Relaxed structures: TiSnS2Se2

In TiSnS2Se2, a fraction x of the Ti atoms was replaced by Hf. Every composition used one cell of 12 atoms with 2 of these sites, and the atoms and the lattice relaxed.

TiSnS2Se2 (P1), relaxed in r2SCAN+D3(BJ) (our DFT code):
12
Lattice="-3.8709 1.7953 -5.5558 -6.8215 -1.7965 0.1312 0.0006 7.1834 0.0003" pbc="T T T"
S -6.148 1.795 -4.278
S -6.148 5.387 -4.278
Se -3.081 3.591 -3.763
Se -3.08 7.183 -3.763
Ti -5.541 -0.002 -2.798
Ti -5.54 3.59 -2.798
S -7.59 -0.001 -1.504
S -7.589 3.591 -1.504
Se -4.456 1.797 -1.209
Se -4.456 5.388 -1.209
Sn -6.736 1.795 0.122
Sn -6.736 5.387 0.122

TiSnS2Se2 (started in P1), relaxed in rVV10 (our DFT code) (doubtful: it relaxed to a cell whose proportions differ from the given one's by over 8%):
{"group": "Cm", "cell": {"a": 13.66, "b": 3.624, "c": 6.599, "beta": 118.78}, "sites": [["S", "2a", 0.3751, 0.5, 0.532], ["S", "2a", 0.3811, 0, 0.0574], ["Se", "2a", 0.1266, 0, 0.4885], ["Se", "2a", 0.1297, 0.5, 0.9195], ["Sn", "2a", 0.013, 0, 0.0267], ["Ti", "2a", 0.4745, 0, 0.4759]]}

TiSnS2Se2 (P1), relaxed in vdW-DF3-opt2 (Quantum ESPRESSO):
12
Lattice="-3.8211 1.7812 -5.6196 -6.7663 -1.7822 0.1555 0.0004 7.1274 0.0005" pbc="T T T"
Sn -10.458 3.563 -5.463
Sn -10.457 7.126 -5.463
S -6.128 1.781 -4.337
S -6.128 5.345 -4.337
Se -3.047 3.563 -3.706
Se -3.047 7.126 -3.706
Ti -5.53 3.564 -2.858
Ti -5.53 7.127 -2.857
S -7.519 0 -1.519
S -7.519 3.563 -1.519
Se -4.373 1.781 -1.241
Se -4.373 5.345 -1.24

TiSnS2Se2 (P1), relaxed in HSE06+D3(BJ) (our DFT code):
12
Lattice="-3.6913 1.7844 -5.3752 -6.6157 -1.7834 0.2047 -0.0003 7.1346 -0.0007" pbc="T T T"
S -5.964 1.784 -4.12
S -5.964 5.352 -4.121
Se -2.896 3.566 -3.631
Se -2.896 7.134 -3.631
Ti -5.321 0.007 -2.657
Ti -5.321 3.575 -2.657
S -7.394 -0.001 -1.403
S -7.394 3.566 -1.403
Se -4.264 1.783 -1.105
Se -4.264 5.35 -1.105
Sn -6.545 1.782 0.193
Sn -6.545 5.349 0.192

HfTiSn2S4Se4 (P1), relaxed in rVV10 (our DFT code) (doubtful: it relaxed to a cell whose proportions differ from the given one's by over 8%):
12
Lattice="-3.8314 1.841 -5.6601 -6.9113 -1.8418 0.2432 -0.0003 7.3684 0.0017" pbc="T T T"
S -6.232 1.778 -4.34
S -6.261 5.59 -4.332
Se -3.025 3.683 -3.776
Se -3.103 7.367 -3.747
Ti -5.662 7.361 -2.875
Hf -5.629 3.688 -2.822
S -7.625 0.009 -1.42
S -7.721 3.674 -1.374
Se -4.425 1.799 -1.179
Se -4.446 5.575 -1.176
Sn -6.69 1.846 0.226
Sn -6.721 5.522 0.23

HfTiSn2S4Se4 (P1), relaxed in vdW-DF3-opt2 (Quantum ESPRESSO):
12
Lattice="-3.8445 1.8099 -5.6282 -6.8484 -1.8103 0.1822 -0.0002 7.2417 0.0008" pbc="T T T"
S -6.187 1.75 -4.358
S -6.2 5.492 -4.358
Se -3.019 3.618 -3.766
Se -3.09 7.242 -3.738
Ti -5.599 7.238 -2.865
Hf -5.58 3.623 -2.823
S -7.576 0.006 -1.475
S -7.677 3.614 -1.432
Se -4.414 1.765 -1.201
Se -4.427 5.479 -1.199
Sn -6.688 1.815 0.179
Sn -6.705 5.426 0.178

HfTiSn2S4Se4 (P1), relaxed in HSE06+D3(BJ) (our DFT code):
12
Lattice="-3.7215 1.8097 -5.4237 -6.6849 -1.8109 0.2145 0.0001 7.2434 0.0014" pbc="T T T"
Sn -10.309 3.628 -5.209
S -6.007 1.735 -4.201
S -6.027 5.507 -4.198
Se -2.87 3.616 -3.708
Se -2.936 7.247 -3.666
Ti -5.391 -0.006 -2.682
Hf -5.388 3.622 -2.681
S -7.44 0.008 -1.38
S -7.531 3.614 -1.339
Se -4.308 1.759 -1.086
Se -4.316 5.487 -1.092
Sn -6.602 5.426 0.207

HfSnS2Se2 (started in Cm), relaxed in vdW-DF3-opt2 (Quantum ESPRESSO):
12
Lattice="-3.8746 1.8422 -5.6343 -6.9193 -1.8425 0.1945 0.0002 7.3691 0" pbc="T T T"
Sn -10.642 3.684 -5.441
Sn -10.642 7.369 -5.441
S -6.246 1.842 -4.392
S -6.246 5.527 -4.392
Se -3.054 3.684 -3.799
Se -3.054 7.369 -3.799
Hf -5.637 0 -2.83
Hf -5.637 3.685 -2.83
S -7.727 0 -1.406
S -7.727 3.684 -1.406
Se -4.473 1.842 -1.171
Se -4.473 5.527 -1.171
